Relaxed structures: In4Ga3N7

In In4Ga3N7, one N atom in 21 (site 6 of 7) was replaced by C, S or As. All runs used one cell of 42 atoms, in which the atoms and the lattice relaxed.

In4Ga3N7 (Cm), relaxed in r2SCAN+D3(BJ)-ATM:
{"group": "Cm", "cell": {"a": 5.839, "b": 3.371, "c": 19.54, "beta": 95.72}, "sites": [["Ga", "2a", 0.07, 0.5, 0.71], ["Ga", "2a", 0.36, 0.5, 0.5799], ["Ga", "2a", 0.4975, 0.5, 0.9925], ["In", "2a", 0.1465, 0, 0.4394], ["In", "2a", 0.2114, 0.5, 0.1343], ["In", "2a", 0.284, 0, 0.8519], ["In", "2a", 0.429, 0, 0.287], ["N", "2a", 0.0368, 0.5, 0.6104], ["N", "2a", 0.1098, 0, 0.3294], ["N", "2a", 0.1742, 0.5, 0.0227], ["N", "2a", 0.2468, 0, 0.7404], ["N", "2a", 0.3271, 0.5, 0.4814], ["N", "2a", 0.3923, 0, 0.1769], ["N", "2a", 0.4646, 0.5, 0.8939]]}

In4Ga3N7 (started in Cm), relaxed in PBE0+SOC:
{"group": "R3m", "cell": {"a": 3.373, "c": 58.269}, "sites": [["Ga", "3a", 0, 0, 0.57], ["Ga", "3a", 0, 0, 0.8598], ["Ga", "3a", 0, 0, 0.9976], ["In", "3a", 0, 0, 0.1464], ["In", "3a", 0, 0, 0.2841], ["In", "3a", 0, 0, 0.429], ["In", "3a", 0, 0, 0.7116], ["N", "3a", 0, 0, 0.1097], ["N", "3a", 0, 0, 0.247], ["N", "3a", 0, 0, 0.3923], ["N", "3a", 0, 0, 0.5367], ["N", "3a", 0, 0, 0.6744], ["N", "3a", 0, 0, 0.8268], ["N", "3a", 0, 0, 0.9646]]}

C substituting for N (site 6 of 7) in In4Ga3N7 (Cm), 1 in 21, relaxed in r2SCAN:
42
Lattice="5.0664 2.9249 0 5.0666 -2.9252 -0.0001 1.689 -0.9752 -19.5633" pbc="T T T"
N 5.067 -2.915 -19.144
N 3.369 -0.006 -19.144
N 6.765 -0.006 -19.144
In 3.386 0.005 -16.965
In 6.747 0.005 -16.965
In 10.133 -0.01 -16.966
N 6.755 -1.95 -16.11
N 3.378 -1.95 -16.11
C 5.067 0.975 -16.063
In 3.378 -1.95 -13.948
In 6.755 -1.95 -13.948
In 5.067 0.975 -13.921
N 1.701 -0.968 -13.089
N 5.067 -0.989 -13.089
N 8.432 -0.968 -13.089
In 1.693 -0.973 -10.948
In 5.067 -0.98 -10.948
In 8.44 -0.973 -10.948
N 3.381 0.002 -10.129
N 6.752 0.002 -10.129
N 10.133 -0.004 -10.129
Ga 3.379 0.001 -8.21
Ga 6.754 0 -8.21
Ga 10.133 -0.002 -8.21
N 6.755 -1.95 -7.616
N 3.378 -1.95 -7.616
N 5.067 0.975 -7.613
Ga 6.755 -1.951 -5.673
Ga 3.378 -1.95 -5.673
Ga 5.067 0.975 -5.672
N 1.689 -0.975 -5.079
N 5.067 -0.975 -5.079
N 8.444 -0.975 -5.083
In 1.689 -0.975 -2.905
In 5.067 -0.975 -2.905
In 8.444 -0.975 -2.911
N 3.378 0.002 -2.091
N 6.757 -0.001 -2.091
N 10.131 -0.002 -2.091
Ga 3.378 0.002 -0.168
Ga 6.757 -0.001 -0.169
Ga 10.131 -0.001 -0.168

C substituting for N (site 6 of 7) in In4Ga3N7 (Cm), 1 in 21, relaxed in PBEsol:
42
Lattice="5.0579 2.9199 0 5.0581 -2.9203 -0.0001 1.6862 -0.9735 -19.5285" pbc="T T T"
N 5.058 -2.91 -19.106
N 3.363 -0.006 -19.106
N 6.754 -0.006 -19.106
In 3.382 0.006 -16.932
In 6.734 0.006 -16.932
In 10.116 -0.012 -16.932
N 3.372 -1.947 -16.08
N 6.744 -1.947 -16.08
C 5.058 0.973 -16.037
In 3.372 -1.947 -13.927
In 6.744 -1.947 -13.927
In 5.058 0.973 -13.904
N 1.697 -0.967 -13.069
N 5.058 -0.986 -13.069
N 8.419 -0.967 -13.069
In 1.69 -0.971 -10.935
In 5.058 -0.978 -10.935
In 8.426 -0.971 -10.935
N 3.375 0.002 -10.116
N 6.741 0.002 -10.116
N 10.116 -0.004 -10.116
Ga 3.373 0.001 -8.195
Ga 6.743 0 -8.195
Ga 10.116 -0.002 -8.195
N 3.372 -1.947 -7.603
N 6.744 -1.947 -7.604
N 5.058 0.973 -7.601
Ga 3.372 -1.946 -5.659
Ga 6.744 -1.947 -5.659
Ga 5.058 0.973 -5.657
N 1.686 -0.973 -5.068
N 5.058 -0.974 -5.068
N 8.43 -0.974 -5.072
In 1.686 -0.973 -2.899
In 5.058 -0.974 -2.899
In 8.43 -0.974 -2.905
N 3.372 0.002 -2.087
N 6.746 -0.002 -2.087
N 10.114 -0.002 -2.087
Ga 3.372 0.002 -0.161
Ga 6.746 -0.001 -0.161
Ga 10.114 -0.002 -0.161

C substituting for N (site 6 of 7) in In4Ga3N7 (Cm), 1 in 21, relaxed in r2SCAN+D3(BJ)-ATM:
42
Lattice="5.0538 2.9176 0 5.054 -2.9179 -0.0001 1.6848 -0.9727 -19.5252" pbc="T T T"
N 5.054 -2.907 -19.107
N 3.36 -0.006 -19.107
N 6.748 -0.006 -19.107
In 3.378 0.005 -16.934
In 6.73 0.005 -16.934
In 10.107 -0.01 -16.934
N 3.369 -1.945 -16.079
N 6.738 -1.946 -16.079
C 5.054 0.972 -16.031
In 3.369 -1.945 -13.923
In 6.739 -1.945 -13.923
In 5.054 0.972 -13.894
N 1.697 -0.966 -13.063
N 5.054 -0.987 -13.063
N 8.411 -0.966 -13.063
In 1.689 -0.97 -10.927
In 5.054 -0.978 -10.927
In 8.419 -0.97 -10.927
N 3.373 0.002 -10.107
N 6.735 0.002 -10.107
N 10.108 -0.004 -10.108
Ga 3.37 0.001 -8.192
Ga 6.738 0 -8.192
Ga 10.108 -0.002 -8.192
N 3.369 -1.945 -7.601
N 6.738 -1.946 -7.601
N 5.054 0.972 -7.598
Ga 3.369 -1.945 -5.662
Ga 6.738 -1.946 -5.662
Ga 5.054 0.972 -5.66
N 1.685 -0.973 -5.07
N 5.054 -0.973 -5.07
N 8.423 -0.973 -5.074
In 1.685 -0.973 -2.901
In 5.054 -0.973 -2.901
In 8.423 -0.973 -2.906
N 3.37 0.002 -2.086
N 6.741 -0.001 -2.086
N 10.106 -0.002 -2.086
Ga 3.369 0.002 -0.168
Ga 6.74 -0.001 -0.168
Ga 10.106 -0.002 -0.168

C substituting for N (site 6 of 7) in In4Ga3N7 (Cm), 1 in 21, relaxed in HSE06:
42
Lattice="5.0605 2.9217 0 5.0606 -2.9217 0 1.6868 -0.9739 -19.5158" pbc="T T T"
N 5.061 -2.911 -19.088
N 3.365 -0.005 -19.088
N 6.756 -0.005 -19.088
In 3.381 0.004 -16.919
In 6.74 0.004 -16.919
In 10.121 -0.009 -16.919
N 3.374 -1.948 -16.071
N 6.747 -1.948 -16.071
C 5.061 0.974 -16.018
In 3.374 -1.948 -13.907
In 6.747 -1.948 -13.907
In 5.061 0.974 -13.877
N 1.7 -0.967 -13.063
N 5.061 -0.989 -13.063
N 8.421 -0.967 -13.063
In 1.691 -0.971 -10.925
In 5.061 -0.979 -10.925
In 8.43 -0.971 -10.925
N 3.377 0.002 -10.118
N 6.744 0.002 -10.118
N 10.121 -0.004 -10.118
Ga 3.375 0.001 -8.197
Ga 6.746 0.001 -8.197
Ga 10.121 -0.001 -8.197
N 3.374 -1.948 -7.601
N 6.747 -1.948 -7.601
N 5.061 0.974 -7.598
Ga 3.374 -1.947 -5.659
Ga 6.747 -1.948 -5.659
Ga 5.061 0.974 -5.657
N 1.687 -0.974 -5.059
N 5.061 -0.974 -5.059
N 8.434 -0.974 -5.063
In 1.687 -0.974 -2.894
In 5.061 -0.974 -2.894
In 8.434 -0.974 -2.899
N 3.374 0.002 -2.09
N 6.749 -0.001 -2.09
N 10.119 -0.001 -2.09
Ga 3.374 0.002 -0.166
Ga 6.749 -0.001 -0.166
Ga 10.119 -0.001 -0.166

S substituting for N (site 6 of 7) in In4Ga3N7 (Cm), 1 in 21, relaxed in r2SCAN:
42
Lattice="5.1108 2.9501 0.0005 5.1114 -2.9511 0.0009 1.7011 -0.9822 -19.7477" pbc="T T T"
N 5.109 -2.94 -19.395
N 3.396 -0.004 -19.395
N 6.821 -0.004 -19.394
In 5.109 -2.717 -17.253
In 3.203 -0.115 -17.254
In 7.014 -0.116 -17.253
N 3.405 -1.966 -16.255
N 6.812 -1.966 -16.255
S 5.108 0.985 -16.147
In 3.406 -1.966 -14.057
In 6.813 -1.967 -14.057
In 5.109 0.984 -13.628
N 5.11 -1.054 -13.152
N 1.764 -0.947 -13.153
N 8.455 -0.948 -13.152
In 1.73 -0.967 -10.975
In 5.11 -1.015 -10.974
In 8.49 -0.968 -10.974
N 3.425 0.011 -10.186
N 6.795 0.011 -10.185
N 10.221 -0.022 -10.185
Ga 3.412 0.003 -8.257
Ga 6.809 0.003 -8.256
Ga 10.221 -0.007 -8.256
N 3.407 -1.966 -7.679
N 6.814 -1.967 -7.679
N 5.111 0.983 -7.669
Ga 3.407 -1.966 -5.732
Ga 6.814 -1.968 -5.732
Ga 5.111 0.983 -5.726
N 1.704 -0.983 -5.144
N 5.111 -0.985 -5.144
N 8.517 -0.984 -5.149
In 1.704 -0.983 -2.971
In 5.111 -0.984 -2.97
In 8.518 -0.984 -2.981
N 3.407 0.004 -2.163
N 6.818 -0.002 -2.163
N 10.218 -0.003 -2.162
Ga 3.408 0.008 -0.251
Ga 6.822 -0.005 -0.25
Ga 10.215 -0.005 -0.25

S substituting for N (site 6 of 7) in In4Ga3N7 (Cm), 1 in 21, relaxed in PBEsol:
42
Lattice="5.1019 2.9448 0.0006 5.1026 -2.946 0.0011 1.6976 -0.9801 -19.7079" pbc="T T T"
N 5.099 -2.934 -19.352
N 3.39 -0.003 -19.353
N 6.808 -0.004 -19.352
In 5.099 -2.715 -17.216
In 3.199 -0.113 -17.217
In 6.998 -0.113 -17.216
N 3.398 -1.962 -16.219
N 6.8 -1.963 -16.219
S 5.099 0.983 -16.111
In 3.4 -1.963 -14.032
In 6.801 -1.963 -14.031
In 5.1 0.982 -13.604
N 5.1 -1.054 -13.129
N 1.762 -0.945 -13.13
N 8.439 -0.945 -13.129
In 1.726 -0.965 -10.958
In 5.101 -1.013 -10.958
In 8.475 -0.966 -10.957
N 3.419 0.012 -10.172
N 6.783 0.011 -10.171
N 10.203 -0.022 -10.17
Ga 3.406 0.003 -8.24
Ga 6.797 0.003 -8.239
Ga 10.203 -0.007 -8.239
N 3.401 -1.963 -7.666
N 6.802 -1.964 -7.666
N 5.101 0.982 -7.656
Ga 3.401 -1.963 -5.716
Ga 6.802 -1.964 -5.716
Ga 5.102 0.981 -5.71
N 1.701 -0.981 -5.132
N 5.102 -0.983 -5.132
N 8.502 -0.982 -5.137
In 1.701 -0.981 -2.964
In 5.102 -0.983 -2.963
In 8.503 -0.982 -2.974
N 3.401 0.004 -2.158
N 6.806 -0.003 -2.158
N 10.2 -0.003 -2.157
Ga 3.402 0.008 -0.244
Ga 6.81 -0.005 -0.243
Ga 10.198 -0.005 -0.243

S substituting for N (site 6 of 7) in In4Ga3N7 (Cm), 1 in 21, relaxed in r2SCAN+D3(BJ)-ATM:
42
Lattice="5.0975 2.9424 0.0005 5.0981 -2.9434 0.0009 1.6967 -0.9796 -19.7089" pbc="T T T"
N 5.095 -2.933 -19.358
N 3.388 -0.003 -19.358
N 6.802 -0.004 -19.357
In 5.095 -2.711 -17.221
In 3.196 -0.114 -17.221
In 6.994 -0.115 -17.22
N 3.396 -1.961 -16.222
N 6.795 -1.961 -16.221
S 5.095 0.982 -16.111
In 3.397 -1.961 -14.032
In 6.795 -1.962 -14.032
In 5.096 0.981 -13.599
N 5.096 -1.053 -13.125
N 1.761 -0.944 -13.126
N 8.432 -0.944 -13.125
In 1.726 -0.964 -10.954
In 5.096 -1.013 -10.953
In 8.467 -0.965 -10.953
N 3.416 0.012 -10.164
N 6.777 0.011 -10.164
N 10.194 -0.022 -10.163
Ga 3.403 0.003 -8.239
Ga 6.791 0.003 -8.239
Ga 10.195 -0.007 -8.238
N 3.398 -1.961 -7.664
N 6.796 -1.962 -7.664
N 5.097 0.981 -7.654
Ga 3.398 -1.961 -5.721
Ga 6.796 -1.963 -5.72
Ga 5.098 0.98 -5.715
N 1.7 -0.98 -5.135
N 5.097 -0.982 -5.135
N 8.495 -0.981 -5.14
In 1.699 -0.981 -2.967
In 5.097 -0.982 -2.966
In 8.496 -0.981 -2.976
N 3.399 0.004 -2.159
N 6.8 -0.002 -2.158
N 10.192 -0.003 -2.158
Ga 3.399 0.008 -0.25
Ga 6.804 -0.005 -0.249
Ga 10.188 -0.005 -0.249

S substituting for N (site 6 of 7) in In4Ga3N7 (Cm), 1 in 21, relaxed in HSE06:
42
Lattice="5.1052 2.9477 -0.0001 5.1051 -2.9474 -0.0002 1.7024 -0.9829 -19.7001" pbc="T T T"
N 5.106 -2.937 -19.339
N 3.395 -0.006 -19.338
N 6.817 -0.006 -19.338
In 5.106 -2.714 -17.205
In 3.202 -0.117 -17.205
In 7.01 -0.117 -17.205
N 3.404 -1.965 -16.218
N 6.807 -1.965 -16.218
S 5.106 0.982 -16.116
In 3.404 -1.965 -14.02
In 6.807 -1.965 -14.02
In 5.106 0.982 -13.603
N 5.106 -1.049 -13.128
N 1.76 -0.949 -13.127
N 8.451 -0.949 -13.128
In 1.728 -0.968 -10.955
In 5.105 -1.012 -10.955
In 8.483 -0.968 -10.955
N 3.421 0.01 -10.173
N 6.79 0.01 -10.173
N 10.21 -0.019 -10.173
Ga 3.409 0.003 -8.243
Ga 6.802 0.003 -8.243
Ga 10.21 -0.006 -8.243
N 3.404 -1.965 -7.662
N 6.807 -1.965 -7.662
N 5.106 0.982 -7.652
Ga 3.404 -1.964 -5.717
Ga 6.806 -1.965 -5.717
Ga 5.106 0.982 -5.711
N 1.703 -0.982 -5.123
N 5.105 -0.983 -5.123
N 8.508 -0.982 -5.129
In 1.702 -0.982 -2.958
In 5.105 -0.983 -2.958
In 8.508 -0.982 -2.969
N 3.404 0.004 -2.163
N 6.81 -0.002 -2.163
N 10.207 -0.002 -2.163
Ga 3.404 0.008 -0.247
Ga 6.814 -0.004 -0.247
Ga 10.203 -0.004 -0.247

As substituting for N (site 6 of 7) in In4Ga3N7 (Cm), 1 in 21, relaxed in r2SCAN:
42
Lattice="5.1158 2.9537 -0.0001 5.1157 -2.9535 -0.0002 1.7059 -0.9849 -19.7431" pbc="T T T"
N 5.116 -2.923 -19.41
N 3.384 -0.016 -19.41
N 6.848 -0.016 -19.41
In 5.116 -2.728 -17.241
In 3.216 -0.113 -17.241
In 7.017 -0.113 -17.241
N 3.411 -1.969 -16.258
N 6.821 -1.969 -16.258
As 5.116 0.984 -16.12
In 3.411 -1.969 -14.074
In 6.821 -1.969 -14.075
In 5.116 0.984 -13.623
N 5.116 -1.072 -13.128
N 1.781 -0.941 -13.128
N 8.451 -0.941 -13.128
In 1.739 -0.966 -10.973
In 5.116 -1.023 -10.973
In 8.493 -0.965 -10.974
N 3.434 0.014 -10.179
N 6.798 0.013 -10.179
N 10.232 -0.027 -10.179
Ga 3.418 0.004 -8.256
Ga 6.814 0.004 -8.257
Ga 10.232 -0.009 -8.257
N 3.411 -1.968 -7.677
N 6.82 -1.97 -7.677
N 5.117 0.984 -7.662
Ga 3.411 -1.967 -5.733
Ga 6.82 -1.97 -5.733
Ga 5.117 0.984 -5.724
N 8.525 -0.984 -5.154
N 1.706 -0.984 -5.14
N 5.116 -0.986 -5.14
In 1.706 -0.984 -2.966
In 5.116 -0.985 -2.966
In 8.526 -0.984 -2.988
N 3.411 0.009 -2.172
N 6.828 -0.004 -2.172
N 10.224 -0.005 -2.172
Ga 3.411 0.011 -0.253
Ga 6.83 -0.005 -0.253
Ga 10.222 -0.005 -0.253

As substituting for N (site 6 of 7) in In4Ga3N7 (Cm), 1 in 21, relaxed in PBEsol:
42
Lattice="5.106 2.9481 -0.0002 5.1059 -2.9479 -0.0003 1.7029 -0.9832 -19.7146" pbc="T T T"
N 5.107 -2.918 -19.381
N 3.379 -0.016 -19.381
N 6.835 -0.016 -19.38
In 5.107 -2.724 -17.218
In 3.21 -0.113 -17.218
In 7.004 -0.113 -17.218
N 3.405 -1.966 -16.233
N 6.809 -1.966 -16.233
As 5.107 0.982 -16.09
In 3.405 -1.966 -14.058
In 6.809 -1.966 -14.058
In 5.107 0.982 -13.597
N 5.107 -1.072 -13.111
N 1.78 -0.938 -13.111
N 8.433 -0.938 -13.112
In 1.736 -0.963 -10.961
In 5.106 -1.022 -10.961
In 8.476 -0.963 -10.962
N 3.429 0.014 -10.168
N 6.784 0.014 -10.169
N 10.212 -0.028 -10.169
Ga 3.411 0.004 -8.244
Ga 6.801 0.004 -8.244
Ga 10.212 -0.008 -8.244
N 3.404 -1.964 -7.667
N 6.807 -1.966 -7.667
N 5.107 0.982 -7.652
Ga 3.404 -1.964 -5.72
Ga 6.806 -1.966 -5.721
Ga 5.108 0.982 -5.712
N 1.703 -0.982 -5.131
N 5.106 -0.984 -5.131
N 8.509 -0.982 -5.145
In 1.703 -0.982 -2.962
In 5.106 -0.983 -2.962
In 8.509 -0.982 -2.985
N 3.405 0.009 -2.169
N 6.816 -0.004 -2.169
N 10.204 -0.005 -2.169
Ga 3.404 0.012 -0.248
Ga 6.818 -0.006 -0.248
Ga 10.202 -0.006 -0.249

As substituting for N (site 6 of 7) in In4Ga3N7 (Cm), 1 in 21, relaxed in r2SCAN+D3(BJ)-ATM:
42
Lattice="5.1022 2.9459 -0.0001 5.1021 -2.9457 -0.0003 1.7014 -0.9823 -19.7045" pbc="T T T"
N 5.103 -2.916 -19.373
N 3.376 -0.015 -19.373
N 6.83 -0.015 -19.373
In 5.103 -2.723 -17.21
In 3.209 -0.112 -17.209
In 6.997 -0.112 -17.209
N 3.402 -1.964 -16.226
N 6.803 -1.964 -16.226
As 5.103 0.982 -16.083
In 3.402 -1.964 -14.05
In 6.803 -1.964 -14.05
In 5.103 0.982 -13.591
N 5.103 -1.072 -13.102
N 1.779 -0.938 -13.102
N 8.427 -0.937 -13.102
In 1.735 -0.963 -10.952
In 5.102 -1.021 -10.952
In 8.47 -0.962 -10.953
N 3.426 0.014 -10.158
N 6.779 0.014 -10.158
N 10.204 -0.028 -10.158
Ga 3.409 0.004 -8.239
Ga 6.796 0.004 -8.239
Ga 10.204 -0.009 -8.239
N 3.402 -1.963 -7.662
N 6.802 -1.964 -7.662
N 5.103 0.981 -7.647
Ga 3.402 -1.962 -5.721
Ga 6.802 -1.965 -5.721
Ga 5.104 0.981 -5.712
N 1.702 -0.981 -5.131
N 5.102 -0.983 -5.131
N 8.503 -0.981 -5.145
In 1.701 -0.982 -2.961
In 5.102 -0.983 -2.962
In 8.503 -0.981 -2.984
N 3.402 0.009 -2.167
N 6.81 -0.004 -2.167
N 10.197 -0.005 -2.167
Ga 3.402 0.011 -0.252
Ga 6.813 -0.005 -0.252
Ga 10.195 -0.006 -0.252

As substituting for N (site 6 of 7) in In4Ga3N7 (Cm), 1 in 21, relaxed in HSE06:
42
Lattice="5.1111 2.9509 -0.0001 5.1111 -2.9509 -0.0001 1.704 -0.9838 -19.6561" pbc="T T T"
N 5.112 -2.916 -19.313
N 3.378 -0.018 -19.313
N 6.845 -0.018 -19.313
In 5.111 -2.711 -17.141
In 3.2 -0.12 -17.141
In 7.023 -0.12 -17.141
N 3.408 -1.967 -16.179
N 6.815 -1.967 -16.179
As 5.111 0.984 -16.086
In 3.407 -1.967 -14.017
In 6.815 -1.967 -14.017
In 5.111 0.984 -13.604
N 5.111 -1.063 -13.08
N 1.772 -0.944 -13.08
N 8.45 -0.944 -13.08
In 1.735 -0.966 -10.94
In 5.111 -1.019 -10.94
In 8.488 -0.966 -10.941
N 3.429 0.013 -10.151
N 6.794 0.012 -10.151
N 10.222 -0.025 -10.151
Ga 3.414 0.004 -8.231
Ga 6.808 0.004 -8.231
Ga 10.222 -0.008 -8.231
N 3.408 -1.966 -7.645
N 6.814 -1.968 -7.645
N 5.112 0.983 -7.632
Ga 3.408 -1.966 -5.704
Ga 6.813 -1.968 -5.704
Ga 5.113 0.983 -5.696
N 1.705 -0.983 -5.107
N 5.111 -0.985 -5.107
N 8.518 -0.983 -5.121
In 8.518 -0.983 -2.962
In 1.704 -0.983 -2.938
In 5.111 -0.984 -2.938
N 3.408 0.01 -2.162
N 6.823 -0.005 -2.162
N 10.214 -0.005 -2.162
Ga 3.408 0.012 -0.236
Ga 6.825 -0.006 -0.236
Ga 10.212 -0.006 -0.236

As substituting for N (site 6 of 7) in In4Ga3N7 (Cm), 1 in 21, relaxed in PBE0+SOC:
42
Lattice="5.1084 2.9494 -0.0001 5.1084 -2.9493 -0.0001 1.7031 -0.9833 -19.6488" pbc="T T T"
N 5.109 -2.915 -19.305
N 3.376 -0.018 -19.305
N 6.842 -0.018 -19.305
In 5.109 -2.71 -17.135
In 3.199 -0.12 -17.135
In 7.019 -0.12 -17.134
N 3.406 -1.966 -16.173
N 6.811 -1.966 -16.173
As 5.109 0.983 -16.079
In 3.406 -1.966 -14.012
In 6.811 -1.966 -14.012
In 5.108 0.983 -13.598
N 5.108 -1.062 -13.075
N 1.772 -0.943 -13.075
N 8.445 -0.943 -13.076
In 1.734 -0.965 -10.936
In 5.108 -1.019 -10.936
In 8.483 -0.965 -10.937
N 3.427 0.013 -10.147
N 6.79 0.012 -10.147
N 10.217 -0.025 -10.147
Ga 3.412 0.004 -8.228
Ga 6.805 0.004 -8.228
Ga 10.217 -0.008 -8.228
N 3.406 -1.965 -7.642
N 6.81 -1.967 -7.642
N 5.11 0.982 -7.63
Ga 3.406 -1.965 -5.701
Ga 6.81 -1.967 -5.702
Ga 5.11 0.982 -5.694
N 1.704 -0.983 -5.105
N 5.109 -0.984 -5.105
N 8.513 -0.983 -5.119
In 8.513 -0.983 -2.961
In 1.703 -0.983 -2.937
In 5.108 -0.984 -2.937
N 3.406 0.01 -2.161
N 6.819 -0.005 -2.161
N 10.209 -0.005 -2.161
Ga 3.406 0.012 -0.236
Ga 6.821 -0.006 -0.236
Ga 10.207 -0.006 -0.236
